Relaxed structures: Ge3Si3N8

In Ge3Si3N8, one N atom in 16 (next to 3 Ge) was replaced by C, O or S. All runs used one cell of 28 atoms, in which the atoms and the lattice relaxed.

C substituting for N (next to 3 Ge) in Ge3Si3N8 (R3), 1 in 16, spin-polarized, relaxed in PBE (GPAW):
{"group": "R3", "cell": {"a": 9.551, "c": 11.57}, "sites": [["C", "3a", 0, 0, 0.9683], ["Ge", "9b", 0.0445, 0.2154, 0.9586], ["Ge", "9b", 0.0458, 0.2102, 0.4585], ["N", "3a", 0, 0, 0.2145], ["N", "3a", 0, 0, 0.4677], ["N", "3a", 0, 0, 0.7258], ["N", "9b", 0.0136, 0.542, 0.5041], ["N", "9b", 0.017, 0.5445, 0.0047], ["N", "9b", 0.0194, 0.4821, 0.7663], ["N", "9b", 0.0275, 0.4859, 0.2666], ["Si", "9b", 0.0396, 0.8321, 0.7091], ["Si", "9b", 0.0414, 0.833, 0.2068]]}

O substituting for N (next to 3 Ge) in Ge3Si3N8 (R3), 1 in 16, spin-polarized, relaxed in PBE (GPAW):
{"group": "R3", "cell": {"a": 9.537, "c": 11.664}, "sites": [["Ge", "9b", 0.0462, 0.2183, 0.9588], ["Ge", "9b", 0.0467, 0.2105, 0.4587], ["N", "3a", 0, 0, 0.217], ["N", "3a", 0, 0, 0.4673], ["N", "3a", 0, 0, 0.7229], ["N", "9b", 0.0149, 0.543, 0.5036], ["N", "9b", 0.0167, 0.544, 0.0044], ["N", "9b", 0.0207, 0.4829, 0.7671], ["N", "9b", 0.0247, 0.4862, 0.2661], ["O", "3a", 0, 0, 0.9688], ["Si", "9b", 0.0394, 0.8327, 0.7084], ["Si", "9b", 0.041, 0.8335, 0.2076]]}

S substituting for N (next to 3 Ge) in Ge3Si3N8 (R3), 1 in 16, relaxed in PBE (GPAW):
{"group": "R3", "cell": {"a": 9.634, "c": 11.813}, "sites": [["Ge", "9b", 0.0521, 0.2089, 0.4596], ["Ge", "9b", 0.0539, 0.251, 0.9558], ["N", "3a", 0, 0, 0.2219], ["N", "3a", 0, 0, 0.4696], ["N", "3a", 0, 0, 0.7212], ["N", "9b", 0.0087, 0.5447, 0.4999], ["N", "9b", 0.0138, 0.4743, 0.7701], ["N", "9b", 0.0175, 0.5444, 0.0044], ["N", "9b", 0.0284, 0.4909, 0.2656], ["S", "3a", 0, 0, 0.9767], ["Si", "9b", 0.038, 0.832, 0.7081], ["Si", "9b", 0.0463, 0.8378, 0.2066]]}
